Relaxed structures from a DFT study of interstitial Cu in In2O3 (Ia-3)

They can include metastable forms and reference structures, such as a clean host or a free molecule. Learned potentials proposed many of the starting structures, and made any amorphous part.

A periodic cell (CuIn32O48, charge +2, atomic moments summing to 1 μB), relaxed in r2SCAN:
81
Lattice="0 0 -10.1568 0 10.1568 0 10.1568 0 0" pbc="T T T"
In 5.1 0.038 -10.154
In 5.123 5.041 -10.15
In 0.046 0.223 -10.108
In 2.593 2.893 -10.149
In 10.148 4.947 -10.074
In 7.506 7.292 -10.074
In 2.757 7.926 -10.116
O 3.651 1.326 -9.173
O 6.537 3.745 -9.162
O 1.427 6.408 -9.189
O 8.766 8.822 -9.188
O 9.172 1.484 -8.779
O 1.016 3.616 -8.773
O 6.024 6.481 -8.77
O 4.156 8.761 -8.771
O 1.286 9.077 -8.832
O 6.437 0.976 -8.726
O 3.769 4.104 -8.719
O 8.832 6.075 -8.708
In 5.099 2.534 -7.939
In 10.129 7.559 -7.706
In 7.959 0.034 -7.582
In 2.245 5.039 -7.575
In 7.279 5.067 -7.575
In 2.907 10.145 -7.602
In 0.017 2.547 -7.221
In 5.101 7.614 -7.22
O 1.35 0.925 -6.535
O 8.845 4.133 -6.478
O 3.762 6.043 -6.482
O 6.442 9.184 -6.49
O 4.127 1.415 -6.419
O 6.063 3.645 -6.4
O 9.171 8.761 -6.356
O 1.028 6.453 -6.349
O 8.755 1.354 -6.027
O 1.452 3.712 -6.021
O 6.533 6.416 -6.012
O 3.673 8.816 -6.033
In 5.113 0.013 -5.076
In 2.585 2.184 -5.083
In 7.627 2.884 -5.066
In 5.094 5.065 -5.063
In 0.013 0.039 -5.045
In 0.041 5.034 -5.026
In 2.604 7.273 -5.037
In 7.604 7.962 -5.029
O 6.535 1.342 -4.099
O 3.669 3.733 -4.098
O 8.747 6.407 -4.054
O 1.467 8.84 -4.119
O 3.782 0.972 -3.657
O 1.013 1.439 -3.74
O 9.197 3.65 -3.719
O 4.147 6.492 -3.712
O 6.068 8.75 -3.717
O 6.429 4.109 -3.642
O 1.374 6.045 -3.63
O 8.835 9.201 -3.635
In 0.038 7.634 -3.001
In 5.103 2.539 -2.884
In 2.265 0.024 -2.562
In 7.299 0.021 -2.523
In 2.912 5.061 -2.526
In 7.955 5.061 -2.545
In 0.041 2.562 -2.215
In 5.125 7.615 -2.206
O 8.849 1.016 -1.41
O 1.356 4.116 -1.39
O 6.493 6.056 -1.398
O 1.015 8.742 -1.396
O 3.765 9.183 -1.415
O 6.072 1.437 -1.336
O 4.141 3.647 -1.334
O 9.302 6.639 -1.237
O 1.487 1.357 -0.992
O 8.734 3.776 -0.976
O 3.732 6.393 -0.962
O 6.509 8.832 -0.949
Cu 0.128 7.758 -0.051
In 7.607 2.22 -0.002

A periodic cell (CuIn32O48, charge +2, atomic moments summing to 1 μB), relaxed in r2SCAN:
81
Lattice="0 0 -10.1568 0 10.1568 0 10.1568 0 0" pbc="T T T"
In 10.13 5.085 -10.14
In 7.574 7.295 -10.149
O 3.619 1.337 -9.205
O 6.424 3.695 -9.247
O 1.391 6.448 -9.21
O 8.738 8.801 -9.21
O 9.158 1.409 -8.827
O 0.928 3.672 -8.808
O 6.024 6.485 -8.841
O 4.093 8.723 -8.831
O 1.365 9.26 -8.805
O 6.39 0.954 -8.742
O 3.704 4.115 -8.74
O 8.816 6.071 -8.466
In 5.018 2.503 -7.988
In 0.118 7.755 -8.037
In 7.085 4.967 -7.701
In 2.879 0.004 -7.628
In 2.172 5.09 -7.636
In 7.926 10.142 -7.64
In 10.139 2.511 -7.297
In 5.051 7.622 -7.293
O 1.301 0.93 -6.515
O 3.709 6.052 -6.511
O 6.386 9.199 -6.505
O 4.076 1.418 -6.43
O 5.994 3.62 -6.433
O 8.787 4.179 -6.444
Cu 8.922 6.218 -6.376
O 0.913 6.467 -6.404
O 9.147 8.641 -6.427
O 8.707 1.349 -6.068
O 1.445 3.674 -6.082
O 6.506 6.414 -6.064
O 3.631 8.815 -6.061
In 5.033 0.017 -5.089
In 2.529 2.138 -5.077
In 7.575 2.875 -5.079
In 5.036 5.071 -5.082
In 2.53 7.289 -5.078
In 10.119 10.147 -5.083
In 7.484 8.042 -5.021
In 0.246 4.821 -4.836
O 8.786 6.372 -4.337
O 6.476 1.338 -4.12
O 3.607 3.733 -4.121
O 1.381 8.808 -4.125
O 3.71 0.961 -3.654
O 0.922 1.428 -3.747
O 9.142 3.613 -3.68
O 6.395 4.111 -3.671
O 4.094 6.501 -3.746
O 5.973 8.766 -3.719
O 8.76 9.157 -3.655
O 1.356 6.069 -3.591
In 5.042 2.532 -2.89
In 10.128 7.624 -2.9
In 2.165 10.155 -2.553
In 7.23 0.016 -2.529
In 7.915 5.049 -2.526
In 2.897 5.066 -2.516
In 10.144 2.52 -2.151
In 5.046 7.619 -2.194
O 8.783 0.974 -1.441
O 6.016 1.427 -1.35
O 1.308 4.123 -1.422
O 6.4 6.051 -1.432
O 9.131 6.491 -1.357
O 0.932 8.724 -1.361
O 3.711 9.191 -1.446
O 4.081 3.638 -1.347
O 1.409 1.339 -0.978
O 3.634 6.42 -0.976
O 6.478 8.817 -0.971
O 8.703 3.754 -0.926
In 5.044 0.002 -0.017
In 10.126 0.015 -0.044
In 7.586 2.172 -0.012
In 2.507 2.882 -0.004
In 5.029 5.072 -0.035
In 2.538 7.976 -0.044

A periodic cell (CuIn32O48, charge +3, net moment 2 μB), relaxed in HSE06:
81
Lattice="0 0 -10.1568 0 10.1568 0 10.1568 0 0" pbc="T T T"
O 3.636 1.361 -9.19
O 6.489 3.787 -9.215
O 1.435 6.417 -9.183
O 8.528 8.76 -9.027
O 6.384 1.045 -8.759
O 9.183 1.434 -8.816
O 0.972 3.675 -8.806
O 3.758 4.145 -8.752
O 6.209 6.707 -8.759
O 4.031 8.759 -8.85
O 1.29 9.215 -8.744
O 8.761 6.207 -8.529
In 5.03 2.555 -7.969
In 0.192 7.623 -7.912
In 2.862 0.036 -7.635
In 7.912 0.191 -7.61
In 7.323 4.885 -7.624
In 2.216 5.04 -7.599
Cu 7.617 7.616 -7.617
In 0.047 2.521 -7.265
In 4.885 7.61 -7.322
O 6.473 9.026 -6.705
O 1.319 0.931 -6.481
O 8.85 4.031 -6.474
O 3.788 6.018 -6.49
O 9.026 8.526 -6.475
O 4.106 1.402 -6.428
O 6.051 3.642 -6.417
O 1.046 6.473 -6.384
O 6.706 6.473 -6.207
O 3.642 8.816 -6.051
O 8.745 1.289 -6.019
O 1.442 3.715 -6.044
In 5.027 -0.001 -5.07
In 2.535 2.181 -5.061
In 0.027 5.05 -5.05
In 5.07 5.027 -5.078
In 0 0.007 -5.027
In 7.635 2.86 -5.041
In 2.556 7.264 -5.03
In 7.61 7.911 -4.886
O 6.482 1.318 -4.146
O 3.658 3.724 -4.111
O 1.402 8.806 -4.105
O 8.76 6.384 -4.031
O 4.146 6.481 -3.758
O 6.019 8.744 -3.787
O 3.725 0.966 -3.658
O 0.966 1.418 -3.724
O 9.19 3.635 -3.716
O 6.428 4.105 -3.675
O 1.362 6.043 -3.636
O 8.816 9.182 -3.643
In 5.062 2.534 -2.896
In 0.037 7.598 -2.861
In 7.265 0.047 -2.556
In 2.182 0.016 -2.535
In 7.969 5.029 -2.521
In 2.896 5.06 -2.542
In 0.016 2.542 -2.181
In 5.041 7.635 -2.216
O 8.807 0.971 -1.402
O 6.045 1.441 -1.361
O 4.111 3.658 -1.353
O 1.352 4.11 -1.419
O 6.418 6.051 -1.434
O 3.716 9.19 -1.441
O 9.215 6.489 -1.29
O 0.932 8.752 -1.319
O 1.42 1.352 -0.966
O 3.676 6.427 -0.972
O 6.475 8.849 -1.046
O 8.753 3.758 -0.931
In 7.624 7.321 -0.191
In 5.078 5.069 -0.051
In 0.007 0.05 0
In 5.051 0.026 -0.027
In 7.599 2.216 -0.036
In 2.542 2.895 -0.016
In 0.05 5.077 -0.007
In 2.522 7.968 -0.047

A periodic cell (CuIn32O48, charge +2, net moment 1 μB), relaxed in HSE06:
81
Lattice="0 0 -10.1568 0 10.1568 0 10.1568 0 0" pbc="T T T"
In 7.648 7.277 -10.153
In 5.112 -0.001 -10.141
In 7.618 2.181 -10.113
In 5.13 5.085 -10.121
In 2.571 7.986 -10.146
In 0.029 10.142 -10.114
O 3.684 1.341 -9.182
O 6.52 3.736 -9.177
O 1.45 6.407 -9.229
O 8.751 8.818 -9.177
O 9.222 1.43 -8.794
O 1.028 3.672 -8.799
O 6.078 6.516 -8.807
O 4.138 8.734 -8.805
O 6.448 0.97 -8.715
O 3.756 4.106 -8.727
O 8.845 6.04 -8.738
O 1.375 9.182 -8.721
In 5.111 2.539 -7.963
In 0.012 7.64 -8.007
In 7.991 0.003 -7.605
In 2.242 5.111 -7.633
In 7.259 5.092 -7.641
In 2.926 10.141 -7.628
In 0.027 2.533 -7.256
In 5.112 7.625 -7.267
O 8.799 4.091 -6.561
O 1.397 1 -6.498
O 3.758 6.047 -6.482
O 1.011 6.539 -6.48
O 6.449 9.193 -6.5
O 4.181 1.387 -6.44
O 6.065 3.658 -6.412
O 9.229 8.734 -6.411
O 8.778 1.352 -6.033
O 6.543 6.424 -6.038
O 3.683 8.816 -6.039
O 1.368 3.779 -5.809
In 9.909 5.338 -5.329
In 0.035 0.011 -5.073
In 2.676 2.103 -5.14
In 7.626 2.869 -5.079
In 5.118 5.083 -5.076
In 2.58 7.28 -5.077
In 7.626 8.018 -5.081
In 5.125 10.14 -5.069
O 6.524 1.345 -4.095
O 3.646 3.737 -4.088
O 8.72 6.482 -4.082
O 1.446 8.806 -4.087
Cu 1.232 3.935 -3.779
O 3.769 0.959 -3.655
O 1.012 1.521 -3.722
O 9.246 3.691 -3.746
O 1.375 5.966 -3.717
O 4.16 6.531 -3.72
O 6.084 8.744 -3.726
O 6.45 4.102 -3.648
O 8.853 9.223 -3.646
In 5.107 2.534 -2.863
In 0.018 7.646 -2.862
In 2.232 0.012 -2.517
In 7.985 5.071 -2.522
In 7.278 10.153 -2.53
In 3.083 5.191 -2.448
In 5.141 7.655 -2.17
In 10.041 2.4 -2.104
O 1.348 4.081 -1.697
O 8.79 0.902 -1.351
O 6.457 6.045 -1.413
O 9.226 6.483 -1.353
O 3.766 9.2 -1.412
O 6.067 1.43 -1.329
O 4.134 3.674 -1.314
O 1 8.75 -1.333
O 6.535 8.819 -0.955
O 1.42 1.355 -0.946
O 8.768 3.709 -0.948
O 3.738 6.465 -0.913
In 2.586 2.86 -0.003
In 0.024 5.077 -0.015

A periodic cell (CuIn32O48, charge +1), relaxed in HSE06:
81
Lattice="0 0 -10.1568 0 10.1568 0 10.1568 0 0" pbc="T T T"
In 5.099 0.02 -10.154
In 2.547 2.903 -10.144
In 7.619 7.292 -10.144
O 3.673 1.369 -9.187
O 6.453 3.724 -9.21
O 1.408 6.498 -9.157
O 8.767 8.83 -9.189
O 9.197 1.433 -8.819
O 0.985 3.705 -8.787
O 8.739 5.969 -8.771
O 6.021 6.525 -8.818
O 4.124 8.764 -8.801
O 1.411 9.315 -8.786
O 6.435 0.982 -8.727
O 3.744 4.132 -8.725
In 5.072 2.532 -7.965
In 0.123 7.869 -8
In 2.933 0.043 -7.601
In 7.963 0.03 -7.605
In 7.111 5.048 -7.645
In 2.257 5.112 -7.607
In 0.023 2.52 -7.276
In 5.091 7.65 -7.259
Cu 9.701 5.636 -7.091
O 8.74 4.044 -6.573
O 1.367 0.99 -6.489
O 3.752 6.08 -6.469
O 6.453 9.187 -6.487
O 4.131 1.435 -6.405
O 6.006 3.65 -6.402
O 1.038 6.595 -6.396
O 9.223 8.783 -6.421
O 8.749 1.361 -6.036
O 1.422 3.764 -6.012
O 6.507 6.421 -6.043
O 3.68 8.842 -6.036
In 0.015 0.034 -5.052
In 5.11 0.006 -5.064
In 2.568 2.203 -5.063
In 7.598 2.88 -5.077
In 7.656 7.946 -5.08
In 5.084 5.095 -5.047
In 2.597 7.326 -5.024
In 0.138 4.989 -4.8
O 6.511 1.348 -4.097
O 3.658 3.755 -4.088
O 8.786 6.403 -4.08
O 1.438 8.842 -4.088
O 3.758 0.984 -3.651
O 0.99 1.454 -3.725
O 9.165 3.622 -3.707
O 4.137 6.517 -3.71
O 6.081 8.732 -3.735
O 8.827 9.191 -3.659
O 6.43 4.114 -3.647
O 1.404 6.107 -3.579
In 5.089 2.545 -2.869
In 0.005 7.662 -2.853
In 2.221 0.027 -2.533
In 7.285 0.005 -2.539
In 2.931 5.09 -2.501
In 7.947 5.091 -2.511
In 0.012 2.539 -2.167
In 5.106 7.643 -2.185
O 8.819 0.988 -1.43
O 1.351 4.132 -1.419
O 6.424 6.067 -1.408
O 3.762 9.208 -1.422
O 6.066 1.432 -1.339
O 4.116 3.662 -1.329
O 9.19 6.526 -1.326
O 0.989 8.767 -1.33
O 1.443 1.373 -0.972
O 8.747 3.75 -0.966
O 3.668 6.444 -0.955
O 6.522 8.831 -0.959
In 0.004 0.049 -0.034
In 7.623 2.212 0.001
In 0.02 5.108 -0.018
In 5.071 5.095 -0.011
In 2.576 8 -0.011

A periodic cell (CuIn32O48, net moment 1 μB), relaxed in HSE06:
81
Lattice="0 0 -10.1568 0 10.1568 0 10.1568 0 0" pbc="T T T"
In 2.552 7.961 -10.153
O 3.628 1.349 -9.19
O 6.503 3.743 -9.19
O 1.425 6.427 -9.179
O 8.693 8.781 -9.177
Cu 1.239 1.237 -8.924
O 9.217 1.404 -8.83
O 0.971 3.635 -8.812
O 6.052 6.501 -8.814
O 4.122 8.728 -8.8
O 1.335 9.209 -8.757
O 6.428 0.984 -8.74
O 3.746 4.124 -8.749
O 8.818 6.039 -8.737
In 5.079 2.548 -7.961
In 10.153 7.61 -7.951
In 7.963 0.01 -7.612
In 2.202 5.079 -7.614
In 7.266 5.084 -7.62
In 2.971 10.081 -7.539
In 5.102 7.602 -7.263
In 10.084 2.622 -7.191
O 1.351 0.971 -6.531
O 8.786 4.151 -6.465
O 3.74 6.045 -6.504
O 6.429 9.192 -6.501
O 4.126 1.414 -6.417
O 6.046 3.659 -6.423
O 0.974 6.501 -6.418
O 9.191 8.748 -6.426
O 8.729 1.362 -6.043
O 1.415 3.745 -6.038
O 6.507 6.421 -6.047
O 3.698 8.786 -6.011
In 0.002 0.005 -5.078
In 5.1 0.002 -5.068
In 2.55 2.201 -5.084
In 7.603 2.898 -5.061
In 0.002 5.094 -5.064
In 5.083 5.082 -5.08
In 2.543 7.265 -5.077
In 7.623 7.964 -5.084
O 6.502 1.347 -4.111
O 3.66 3.739 -4.116
O 8.729 6.423 -4.11
O 1.426 8.818 -4.125
O 3.745 0.973 -3.661
O 0.984 1.423 -3.737
O 9.192 3.661 -3.734
O 6.422 4.115 -3.656
O 1.348 6.052 -3.662
O 4.116 6.506 -3.74
O 6.053 8.728 -3.739
O 8.817 9.19 -3.654
In 5.086 2.542 -2.898
In 10.154 7.601 -2.918
In 2.9 5.101 -2.561
In 2.212 10.152 -2.553
In 7.244 10.154 -2.561
In 7.964 5.079 -2.54
In 0.011 2.55 -2.201
In 5.079 7.622 -2.199
O 8.78 0.986 -1.47
O 4.151 3.696 -1.376
O 1.362 4.121 -1.435
O 6.423 6.053 -1.434
O 0.987 8.691 -1.383
O 3.737 9.19 -1.415
O 6.038 1.425 -1.344
O 9.191 6.508 -1.345
O 1.405 1.333 -0.952
O 8.749 3.737 -0.973
O 3.662 6.427 -0.971
O 6.508 8.817 -0.972
In 9.967 9.965 -0.198
In 2.621 2.971 -0.08
In 5.083 0.002 -0.001
In 7.611 2.211 -0.011
In 0.005 5.085 -0.003
In 5.096 5.098 -0.004
In 7.601 7.244 -0.008

A periodic cell (CuIn32O48, charge +3, net moment 2 μB), relaxed in DD-RSH-CAM:
81
Lattice="0 0 -10.1568 0 10.1568 0 10.1568 0 0" pbc="T T T"
O 3.64 1.367 -9.188
O 6.49 3.801 -9.207
O 1.428 6.419 -9.182
O 8.482 8.741 -9.012
O 4.013 8.773 -8.85
O 6.386 1.063 -8.772
O 9.182 1.426 -8.815
O 0.976 3.681 -8.799
O 3.756 4.144 -8.76
O 6.234 6.751 -8.744
O 1.276 9.207 -8.745
O 8.752 6.225 -8.478
In 5.03 2.559 -7.971
In 0.196 7.612 -7.902
In 2.854 0.039 -7.637
In 7.907 0.19 -7.625
In 7.327 4.886 -7.609
In 2.223 5.037 -7.596
Cu 7.617 7.616 -7.617
In 0.048 2.517 -7.263
In 4.881 7.621 -7.332
O 6.482 9.008 -6.756
O 1.321 0.932 -6.474
O 8.848 4.013 -6.462
O 3.802 6.025 -6.489
O 9.001 8.482 -6.49
O 4.101 1.395 -6.435
O 6.052 3.65 -6.419
O 1.064 6.46 -6.384
O 6.752 6.492 -6.222
O 3.65 8.813 -6.052
O 8.745 1.275 -6.027
O 1.437 3.709 -6.046
In 5.016 0.004 -5.064
In 2.533 2.179 -5.06
In 5.065 5.018 -5.073
In 0.003 0.008 -5.02
In 7.639 2.853 -5.037
In 0.03 5.045 -5.046
In 2.558 7.263 -5.03
In 7.626 7.905 -4.879
O 6.474 1.321 -4.144
O 3.661 3.717 -4.107
O 1.396 8.799 -4.101
O 8.774 6.383 -4.011
O 4.144 6.474 -3.756
O 6.025 8.745 -3.801
O 3.716 0.97 -3.662
O 0.969 1.413 -3.718
O 9.189 3.637 -3.709
O 6.434 4.1 -3.682
O 1.369 6.044 -3.639
O 8.815 9.183 -3.646
In 5.06 2.534 -2.897
In 0.04 7.595 -2.855
In 7.263 0.049 -2.559
In 2.179 0.017 -2.535
In 7.971 5.027 -2.519
In 2.898 5.059 -2.542
In 0.018 2.542 -2.18
In 5.037 7.638 -2.222
O 8.801 0.976 -1.395
O 6.046 1.439 -1.368
O 4.108 3.663 -1.359
O 1.361 4.106 -1.415
O 6.419 6.05 -1.431
O 3.709 9.188 -1.438
O 9.209 6.487 -1.276
O 0.934 8.759 -1.321
O 6.46 8.85 -1.066
O 1.416 1.359 -0.97
O 3.681 6.434 -0.976
O 8.76 3.755 -0.933
In 7.608 7.328 -0.198
In 5.074 5.068 -0.057
In 5.048 0.031 -0.031
In 0.012 0.059 -0.004
In 7.595 2.223 -0.04
In 2.545 2.897 -0.017
In 0.062 5.072 -0.014
In 2.519 7.97 -0.047

A periodic cell (CuIn32O48, charge +2, net moment 1 μB), relaxed in DD-RSH-CAM:
81
Lattice="0 0 -10.1568 0 10.1568 0 10.1568 0 0" pbc="T T T"
In 7.648 7.274 -10.154
In 5.111 0.001 -10.142
In 7.615 2.179 -10.108
In 5.137 5.087 -10.118
In 2.575 7.99 -10.148
In 0.027 10.137 -10.112
O 3.693 1.346 -9.177
O 6.513 3.732 -9.171
O 1.442 6.415 -9.238
O 8.758 8.812 -9.177
O 9.221 1.422 -8.786
O 1.031 3.68 -8.795
O 6.079 6.509 -8.8
O 4.138 8.741 -8.801
O 6.453 0.97 -8.723
O 3.755 4.103 -8.733
O 8.838 6.049 -8.745
O 1.38 9.179 -8.734
In 5.115 2.536 -7.963
In 0.014 7.647 -8.012
In 7.993 0.007 -7.603
In 2.242 5.119 -7.646
In 7.253 5.092 -7.641
In 2.928 10.133 -7.63
In 5.108 7.624 -7.263
In 0.024 2.535 -7.249
O 8.789 4.102 -6.552
O 1.401 0.995 -6.493
O 3.746 6.045 -6.473
O 1.005 6.532 -6.498
O 6.454 9.191 -6.493
O 4.176 1.379 -6.445
O 6.062 3.664 -6.411
O 9.223 8.747 -6.418
O 8.783 1.364 -6.03
O 6.527 6.43 -6.041
O 3.689 8.806 -6.038
O 1.351 3.763 -5.799
In 9.916 5.341 -5.343
In 0.029 0.016 -5.07
In 2.675 2.087 -5.145
In 7.628 2.875 -5.074
In 5.111 5.08 -5.075
In 2.578 7.272 -5.074
In 7.622 8.02 -5.081
In 5.127 10.137 -5.071
O 6.516 1.352 -4.093
O 3.628 3.729 -4.078
O 8.733 6.487 -4.101
O 1.436 8.806 -4.088
Cu 1.234 3.924 -3.783
O 3.765 0.955 -3.667
O 1.015 1.532 -3.709
O 9.262 3.704 -3.733
O 6.454 4.101 -3.655
O 1.384 5.955 -3.735
O 4.16 6.52 -3.708
O 6.087 8.754 -3.721
O 8.846 9.221 -3.652
In 5.103 2.533 -2.867
In 0.018 7.645 -2.87
In 2.229 0.014 -2.517
In 7.992 5.073 -2.527
In 7.277 10.155 -2.528
In 3.09 5.193 -2.438
In 5.146 7.657 -2.168
In 10.048 2.4 -2.08
O 1.362 4.069 -1.71
O 6.468 6.047 -1.406
O 9.228 6.475 -1.365
O 3.761 9.2 -1.407
O 8.787 0.911 -1.344
O 6.068 1.424 -1.334
O 4.141 3.684 -1.314
O 1.003 8.755 -1.342
O 6.527 8.815 -0.958
O 1.415 1.352 -0.934
O 8.776 3.704 -0.944
O 3.749 6.469 -0.915
In 2.591 2.861 -0.004
In 0.019 5.08 -0.014

A periodic cell (CuIn32O48, charge +1), relaxed in DD-RSH-CAM:
81
Lattice="0 0 -10.1568 0 10.1568 0 10.1568 0 0" pbc="T T T"
In 5.099 0.02 -10.153
In 7.622 2.21 -10.155
In 2.547 2.905 -10.144
In 7.619 7.289 -10.147
O 3.68 1.374 -9.184
O 6.448 3.721 -9.206
O 1.399 6.501 -9.154
O 8.776 8.825 -9.186
O 9.195 1.426 -8.813
O 0.986 3.714 -8.779
O 8.735 5.979 -8.782
O 6.023 6.516 -8.812
O 4.122 8.771 -8.797
O 1.413 9.308 -8.787
O 6.439 0.984 -8.732
O 3.74 4.13 -8.733
In 5.073 2.533 -7.966
In 0.125 7.869 -8
In 2.934 0.044 -7.601
In 7.964 0.029 -7.604
In 7.118 5.046 -7.646
In 2.262 5.112 -7.607
In 0.017 2.521 -7.272
In 5.092 7.65 -7.259
Cu 9.699 5.625 -7.106
O 8.737 4.04 -6.556
O 1.369 0.996 -6.484
O 3.752 6.081 -6.465
O 6.456 9.187 -6.481
O 4.126 1.431 -6.409
O 6.01 3.659 -6.408
O 1.038 6.581 -6.404
O 9.222 8.784 -6.427
O 8.755 1.359 -6.035
O 1.41 3.766 -6.011
O 6.505 6.426 -6.047
O 3.688 8.839 -6.038
In 0.017 0.03 -5.053
In 5.108 0.009 -5.064
In 2.567 2.203 -5.062
In 7.6 2.879 -5.076
In 7.651 7.952 -5.076
In 5.086 5.096 -5.048
In 2.594 7.323 -5.031
In 0.135 4.992 -4.801
O 6.505 1.352 -4.094
O 3.664 3.753 -4.085
O 8.793 6.408 -4.081
O 1.435 8.837 -4.086
O 3.753 0.988 -3.657
O 0.991 1.446 -3.721
O 9.169 3.632 -3.702
O 6.434 4.112 -3.654
O 4.132 6.512 -3.708
O 6.08 8.742 -3.729
O 8.825 9.188 -3.664
O 1.407 6.104 -3.589
In 5.089 2.546 -2.87
In 0.009 7.662 -2.855
In 2.221 0.027 -2.532
In 7.284 0.007 -2.538
In 2.931 5.092 -2.501
In 7.947 5.091 -2.512
In 0.011 2.538 -2.165
In 5.105 7.643 -2.185
O 8.817 0.988 -1.42
O 1.353 4.131 -1.41
O 6.428 6.069 -1.404
O 3.757 9.206 -1.414
O 6.068 1.426 -1.343
O 4.113 3.67 -1.333
O 9.19 6.519 -1.335
O 0.992 8.774 -1.334
O 1.437 1.378 -0.973
O 8.751 3.744 -0.97
O 3.673 6.448 -0.957
O 6.515 8.826 -0.961
In 0.008 0.05 -0.031
In 0.013 5.107 -0.018
In 5.073 5.095 -0.011
In 2.576 8.002 -0.01

A periodic cell (CuIn32O48, net moment 1 μB), relaxed in DD-RSH-CAM:
81
Lattice="0 0 -10.1568 0 10.1568 0 10.1568 0 0" pbc="T T T"
O 3.631 1.355 -9.186
O 6.497 3.739 -9.187
O 1.418 6.43 -9.178
O 8.704 8.778 -9.181
Cu 1.244 1.242 -8.919
O 9.218 1.397 -8.823
O 0.976 3.636 -8.807
O 3.743 4.122 -8.755
O 6.054 6.493 -8.81
O 4.118 8.734 -8.797
O 1.341 9.21 -8.763
O 6.431 0.984 -8.747
O 8.814 6.041 -8.744
In 5.081 2.548 -7.962
In 10.154 7.61 -7.953
In 7.965 0.007 -7.614
In 2.201 5.08 -7.615
In 7.265 5.084 -7.619
In 2.975 10.081 -7.538
In 5.102 7.602 -7.262
In 10.083 2.623 -7.188
O 1.356 0.976 -6.529
O 8.783 4.146 -6.46
O 3.736 6.048 -6.498
O 6.434 9.19 -6.494
O 4.124 1.408 -6.421
O 6.048 3.665 -6.427
O 0.977 6.496 -6.422
O 9.19 8.753 -6.431
O 6.5 6.425 -6.05
O 8.735 1.365 -6.046
O 1.409 3.741 -6.04
O 3.703 8.783 -6.016
In 0.003 0.004 -5.08
In 5.099 0.001 -5.068
In 2.549 2.2 -5.082
In 7.603 2.899 -5.06
In 0.001 5.095 -5.065
In 5.082 5.082 -5.08
In 2.545 7.265 -5.077
In 7.623 7.964 -5.084
O 6.494 1.351 -4.109
O 3.666 3.735 -4.114
O 8.736 6.427 -4.107
O 1.419 8.814 -4.123
O 3.74 0.975 -3.667
O 0.984 1.417 -3.733
O 9.19 3.668 -3.729
O 6.426 4.112 -3.663
O 1.352 6.054 -3.67
O 4.113 6.499 -3.736
O 6.055 8.736 -3.735
O 8.813 9.187 -3.661
In 5.086 2.543 -2.898
In 10.155 7.6 -2.919
In 2.9 5.102 -2.561
In 2.209 10.153 -2.553
In 7.244 10.155 -2.562
In 7.964 5.079 -2.54
In 0.008 2.548 -2.2
In 5.078 7.622 -2.198
O 8.777 0.981 -1.459
O 4.147 3.702 -1.38
O 1.366 4.117 -1.429
O 6.428 6.055 -1.426
O 0.982 8.702 -1.385
O 3.731 9.188 -1.409
O 6.04 1.418 -1.348
O 9.188 6.501 -1.349
O 1.399 1.34 -0.951
O 8.754 3.732 -0.975
O 3.668 6.432 -0.973
O 6.501 8.813 -0.976
In 9.974 9.972 -0.191
In 2.622 2.975 -0.08
In 5.081 0.003 -0.002
In 7.612 2.209 -0.01
In 0.004 5.082 -0.002
In 5.096 5.098 -0.005
In 7.6 7.244 -0.007
In 2.549 7.963 0.001

A periodic cell (CuIn32O48, charge +2, net moment 1 μB), relaxed in HSE06:
81
Lattice="0 0 -10.1568 0 10.1568 0 10.1568 0 0" pbc="T T T"
In 7.569 7.298 -10.154
In 10.136 5.081 -10.145
O 3.623 1.339 -9.201
O 6.418 3.692 -9.245
O 1.386 6.449 -9.211
O 8.737 8.801 -9.214
O 9.155 1.406 -8.823
O 0.928 3.676 -8.802
O 6.023 6.482 -8.844
O 4.09 8.727 -8.829
O 1.368 9.254 -8.806
O 6.391 0.956 -8.745
O 3.698 4.112 -8.745
O 8.809 6.076 -8.451
In 0.116 7.757 -8.054
In 5.015 2.503 -7.988
In 7.073 4.966 -7.708
In 2.88 0.005 -7.628
In 2.171 5.086 -7.635
In 7.924 10.144 -7.64
In 10.141 2.509 -7.295
In 5.05 7.624 -7.294
O 1.305 0.932 -6.51
O 3.707 6.055 -6.509
O 6.387 9.2 -6.501
O 4.074 1.413 -6.431
O 5.996 3.627 -6.438
O 8.78 4.189 -6.434
Cu 8.925 6.221 -6.375
O 0.914 6.464 -6.413
O 9.145 8.635 -6.436
O 8.713 1.351 -6.071
O 1.436 3.674 -6.071
O 6.51 6.421 -6.07
O 3.634 8.812 -6.063
In 5.033 0.018 -5.087
In 2.533 2.138 -5.077
In 7.575 2.876 -5.08
In 5.038 5.073 -5.082
In 2.532 7.288 -5.079
In 10.123 10.146 -5.083
In 7.481 8.056 -5.019
In 0.247 4.819 -4.824
O 8.794 6.381 -4.352
O 6.473 1.343 -4.119
O 3.615 3.731 -4.117
O 1.378 8.803 -4.126
O 3.707 0.964 -3.657
O 0.929 1.421 -3.744
O 9.146 3.619 -3.672
O 6.401 4.113 -3.677
O 4.094 6.498 -3.747
O 5.976 8.769 -3.716
O 8.759 9.155 -3.659
O 1.359 6.063 -3.595
In 5.047 2.531 -2.892
In 10.133 7.625 -2.902
In 2.165 10.152 -2.553
In 7.229 0.02 -2.53
In 7.913 5.04 -2.516
In 2.9 5.066 -2.514
In 5.041 7.62 -2.194
In 10.143 2.514 -2.148
O 8.781 0.974 -1.434
O 6.017 1.422 -1.353
O 4.079 3.641 -1.351
O 1.312 4.113 -1.419
O 6.399 6.053 -1.431
O 9.126 6.485 -1.36
O 0.933 8.728 -1.364
O 3.707 9.189 -1.441
O 1.406 1.34 -0.979
O 3.637 6.421 -0.979
O 6.471 8.816 -0.977
O 8.708 3.749 -0.921
In 5.044 0.002 -0.016
In 10.128 0.016 -0.044
In 7.583 2.169 -0.011
In 2.509 2.882 -0.002
In 5.025 5.07 -0.036
In 2.539 7.977 -0.046
